Tetragonal Ti5RhPd4 from first principles

The starting structure is a calculated one from the Alexandria database (agm006111057).

How was it computed?
Our DFT code relaxed the cell in r2SCAN, with our DFT code's soft PAW datasets, plane waves to 500 eV, Gaussian smearing of 0.1 eV. That geometry also served for the hybrid HSE06 (our DFT code). A copy was also relaxed with PBEsol (our DFT code) and the machine-learned potential PET-OMat-S.

Computing times, on virtual CPUs of a shared AMD EPYC server
Method | k-points | One run
r2SCAN (our DFT code) | 12×12×2 | 68 s on 1 CPU
r2SCAN (VASP) | 12×12×2 | not given
PBEsol (our DFT code) | 12×12×2 | 46 s on 1 CPU
r2SCAN-L (VASP) | 12×12×2 | not given
r2SCAN+D3(BJ) (our DFT code) | 12×12×2 | 40 s on 1 CPU
HSE06 (our DFT code) | 11×11×2 | 36 s on 8 CPUs
PET-OMat-S | n/a | under 1 s on 1 CPU
One run is the wall time to compute the 10-atom cell from scratch, at fixed geometry with those k-points, plus any analysis of its bands, orbitals and charges, which differs between methods.

HSE06 tends to make a metal's bands too wide and its moments too large, so a GGA is often nearer to measurement. The density of states is a broadened average over interpolated bands, and can be 20% or more from the value at the Fermi level itself.

What does the calculation predict?
Formation energy (eV/atom): r2SCAN gives −0.579, PBEsol gives −0.594, PET-OMat-S gives −0.572
Volume per atom (Å³): r2SCAN gives 15.22, PBEsol gives 14.88, PET-OMat-S gives 15.53
Bulk modulus (GPa): PBEsol gives 180, PET-OMat-S gives 151
Density of states at E_F (states/eV per atom): r2SCAN gives 1.20, HSE06 gives 0.92, PBEsol gives 1.20
Shear modulus (GPa): PBEsol gives 60, PET-OMat-S gives 49
Debye temperature from elasticity (K): PBEsol gives 359, PET-OMat-S gives 327

It has no band gap in r2SCAN, and the states at the Fermi level are mainly Ti d. It has none in HSE06 either.

What is known of its stability?
At 0 K, PBEsol finds no imaginary vibration at the zone centre.

Where are the atoms?
data_Ti5RhPd4
_symmetry_space_group_name_H-M 'P4/mmm'
_symmetry_Int_Tables_number 123
_cell_length_a 2.85
_cell_length_b 2.85
_cell_length_c 18.739
_cell_angle_alpha 90
_cell_angle_beta 90
_cell_angle_gamma 90
loop_
_atom_site_label
_atom_site_fract_x
_atom_site_fract_y
_atom_site_fract_z
Ti1 0 0 0
Ti2 0 0 0.2023
Ti3 0 0 0.4063
Rh1 0.5 0.5 0.5
Pd1 0.5 0.5 0.1016
Pd2 0.5 0.5 0.304